Relaxed structures: K2RbBiI6

In K2RbBiI6, every I atom was replaced by F, Cl or Br. Each began in the structure of K2RbBiI6, and the atoms and the lattice relaxed within its symmetry.

K2RbBiI6 (Fm-3m), unstable to distortion according to a learned potential, relaxed in r2SCAN (VASP):
{"group": "Fm-3m", "cell": {"a": 12.965}, "sites": [["Bi", "4a", 0, 0, 0], ["I", "24e", 0, 0, 0.236], ["K", "8c", 0.25, 0.25, 0.25], ["Rb", "4b", 0, 0, 0.5]]}

K2RbBiI6 (Fm-3m), unstable to distortion according to a learned potential, relaxed in PBEsol (GPAW):
{"group": "Fm-3m", "cell": {"a": 12.804}, "sites": [["Bi", "4a", 0, 0, 0], ["I", "24e", 0, 0, 0.2368], ["K", "8c", 0.25, 0.25, 0.25], ["Rb", "4b", 0, 0, 0.5]]}

K2RbBiI6 (Fm-3m), unstable to distortion according to a learned potential, relaxed in LDA (SIESTA):
{"group": "Fm-3m", "cell": {"a": 12.507}, "sites": [["Bi", "4a", 0, 0, 0], ["I", "24e", 0, 0, 0.2404], ["K", "8c", 0.25, 0.25, 0.25], ["Rb", "4b", 0, 0, 0.5]]}

K2RbBiF6 (Fm-3m), unstable to distortion according to a learned potential, relaxed in r2SCAN (VASP):
{"group": "Fm-3m", "cell": {"a": 9.706}, "sites": [["Bi", "4a", 0, 0, 0], ["F", "24e", 0, 0, 0.2314], ["K", "8c", 0.25, 0.25, 0.25], ["Rb", "4b", 0, 0, 0.5]]}

K2RbBiF6 (Fm-3m), unstable to distortion according to a learned potential, relaxed in PBEsol (GPAW):
{"group": "Fm-3m", "cell": {"a": 9.685}, "sites": [["Bi", "4a", 0, 0, 0], ["F", "24e", 0, 0, 0.2314], ["K", "8c", 0.25, 0.25, 0.25], ["Rb", "4b", 0, 0, 0.5]]}

K2RbBiF6 (Fm-3m), unstable to distortion according to a learned potential, relaxed in LDA (SIESTA):
{"group": "Fm-3m", "cell": {"a": 9.491}, "sites": [["Bi", "4a", 0, 0, 0], ["F", "24e", 0, 0, 0.2351], ["K", "8c", 0.25, 0.25, 0.25], ["Rb", "4b", 0, 0, 0.5]]}

K2RbBiCl6 (Fm-3m), unstable to distortion according to a learned potential, relaxed in r2SCAN (VASP):
{"group": "Fm-3m", "cell": {"a": 11.496}, "sites": [["Bi", "4a", 0, 0, 0], ["Cl", "24e", 0, 0, 0.2343], ["K", "8c", 0.25, 0.25, 0.25], ["Rb", "4b", 0, 0, 0.5]]}

K2RbBiCl6 (Fm-3m), unstable to distortion according to a learned potential, relaxed in LDA (SIESTA):
{"group": "Fm-3m", "cell": {"a": 11.189}, "sites": [["Bi", "4a", 0, 0, 0], ["Cl", "24e", 0, 0, 0.2386], ["K", "8c", 0.25, 0.25, 0.25], ["Rb", "4b", 0, 0, 0.5]]}

K2RbBiBr6 (Fm-3m), unstable to distortion according to a learned potential, relaxed in r2SCAN (VASP):
{"group": "Fm-3m", "cell": {"a": 12.08}, "sites": [["Bi", "4a", 0, 0, 0], ["Br", "24e", 0, 0, 0.2353], ["K", "8c", 0.25, 0.25, 0.25], ["Rb", "4b", 0, 0, 0.5]]}

K2RbBiBr6 (Fm-3m), unstable to distortion according to a learned potential, relaxed in PBEsol (GPAW):
{"group": "Fm-3m", "cell": {"a": 11.977}, "sites": [["Bi", "4a", 0, 0, 0], ["Br", "24e", 0, 0, 0.2359], ["K", "8c", 0.25, 0.25, 0.25], ["Rb", "4b", 0, 0, 0.5]]}

K2RbBiBr6 (Fm-3m), unstable to distortion according to a learned potential, relaxed in LDA (SIESTA):
{"group": "Fm-3m", "cell": {"a": 11.714}, "sites": [["Bi", "4a", 0, 0, 0], ["Br", "24e", 0, 0, 0.2396], ["K", "8c", 0.25, 0.25, 0.25], ["Rb", "4b", 0, 0, 0.5]]}

K2RbBiBr6 (Fm-3m), held on the lattice of K2RbBiI6, relaxed in r2SCAN (VASP):
{"group": "Fm-3m", "cell": {"a": 12.965}, "sites": [["Bi", "4a", 0, 0, 0], ["Br", "24e", 0, 0, 0.2246], ["K", "8c", 0.25, 0.25, 0.25], ["Rb", "4b", 0, 0, 0.5]]}

K2RbBiBr6 (Fm-3m), held on the lattice of K2RbBiI6, relaxed in PBEsol (GPAW):
{"group": "Fm-3m", "cell": {"a": 12.804}, "sites": [["Bi", "4a", 0, 0, 0], ["Br", "24e", 0, 0, 0.2256], ["K", "8c", 0.25, 0.25, 0.25], ["Rb", "4b", 0, 0, 0.5]]}

K2RbBiBr6 (Fm-3m), held on the lattice of K2RbBiI6, relaxed in LDA (SIESTA):
{"group": "Fm-3m", "cell": {"a": 12.509}, "sites": [["Bi", "4a", 0, 0, 0], ["Br", "24e", 0, 0, 0.2307], ["K", "8c", 0.25, 0.25, 0.25], ["Rb", "4b", 0, 0, 0.5]]}
